Computed properties of HfSn2GeO8 (P-1)

HfSn2GeO8 was modelled from HfSn3O8 (C2/m; itself made from SnO2 by substitution) by replacing 33.3% of the Sn by Ge in an ordered pattern.

We optimised the atoms and lattice with plane-wave LDA in VASP, keeping the symmetry. We then ran the hybrid HSE06@PBE (GPAW) on the result. For comparison we relaxed it with the machine-learned potential SevenNet-l3i5.

Computing times, on virtual CPUs of a shared server
Method | k-points | One run
LDA (VASP) | 5×5×5 | not given
SCAN (VASP) | 5×5×5 | not given
HSE06@PBE (GPAW) | 3×3×3 | 3.4 min on 4 CPUs
SevenNet-l3i5 | n/a | under 1 s on 1 CPU
One run is the wall time to compute the 12-atom cell from scratch, at fixed geometry with those k-points, plus any analysis of its bands, orbitals and charges, which differs between methods.

{"space_group": "P-1 (No. 2)", "abc_angstrom": [4.685, 5.581, 5.588], "angles": [67.89, 89.69, 89.95], "sites": [["O", "2i", 0.2149, 0.1476, 0.6512], ["O", "2i", 0.3164, 0.1349, 0.1738], ["O", "2i", 0.6884, 0.3303, 0.3617], ["O", "2i", 0.1797, 0.6445, 0.1439], ["Ge", "1f", 0.5, 0, 0.5], ["Sn", "1e", 0.5, 0.5, 0], ["Sn", "1g", 0, 0.5, 0.5], ["Hf", "1a", 0, 0, 0]]}

Property | Method and value
Band gap (eV) | LDA gives 2.06, HSE06@PBE gives 3.89
Formation energy (eV/atom) | LDA gives −2.492, SevenNet-l3i5 gives −2.068
Volume per atom (Å³) | LDA gives 11.28, SevenNet-l3i5 gives 11.91
Bulk modulus (GPa) | SevenNet-l3i5 gives 190
Harmonic-mean electron mass (m_e) | LDA gives 0.292

In LDA the gap is direct; the valence edge is mainly O p; the conduction edge is mainly Sn s and O s.

At 0 K, SevenNet-l3i5 finds no imaginary vibration in a supercell of 24 atoms. Its LDA energy of mixing from HfSn3O8 and HfGe3O8 in the C2/m structure is +15 meV/atom.